Crystal record: ZnInPS (R3m)

ZnInPS was derived from ZnGaPS (R3m) by replacing Ga by In.

PBEsol: plane-wave DFT (VASP), gave the structure
HSE06@PBE: hybrid DFT (GPAW), at the PBEsol geometry
PET-OMAD-S: machine-learned potential, relaxed for itself
r2SCAN: meta-GGA DFT (GPAW), at the PBEsol geometry

Computing times, on virtual CPUs of a shared server
Method | k-points | One run
PBEsol (VASP) | 9×9×9 | not given
r2SCAN (GPAW) | 9×9×9 | 4.8 min on 6 CPUs
HSE06@PBE (GPAW) | 5×5×5 | 5.4 min on 2 CPUs
PET-OMAD-S | n/a | under 1 s on 1 CPU
One run is the wall time to compute the 4-atom cell from scratch, at fixed geometry with those k-points, plus any analysis of its bands, orbitals and charges, which differs between methods.

The formation energy's elemental references include orthorhombic P and the S8 molecule.

data_ZnInPS
_symmetry_space_group_name_H-M 'R3m'
_symmetry_Int_Tables_number 160
_cell_length_a 4.01
_cell_length_b 4.01
_cell_length_c 19.44
_cell_angle_alpha 90
_cell_angle_beta 90
_cell_angle_gamma 120
loop_
_atom_site_label
_atom_site_fract_x
_atom_site_fract_y
_atom_site_fract_z
P1 0 0 0.8795
S1 0 0 0.3705
Zn1 0 0 0.9992
In1 0 0 0.5008

Zn has 1 P at 2.33 and 3 S at 2.43 Å; In has 3 P at 2.48 and 1 S at 2.53 Å.

At 0 K, PBEsol finds no imaginary vibration at the zone centre.

Band gap (eV): PBEsol gives 0.70, HSE06@PBE gives 1.55, r2SCAN gives 1.24
Formation energy (eV/atom): PBEsol gives −0.444, PET-OMAD-S gives −0.451
Volume per atom (Å³): PBEsol gives 22.56, PET-OMAD-S gives 22.59
Bulk modulus (GPa): PBEsol gives 68, PET-OMAD-S gives 66
Harmonic-mean electron mass (m_e): PBEsol gives 0.108
Harmonic-mean hole mass (m_e): PBEsol gives 0.20
Shear modulus (GPa): PBEsol gives 31, PET-OMAD-S gives 30

In PBEsol the gap is direct; the valence edge is mainly P p; the conduction edge is mainly Zn s and S s.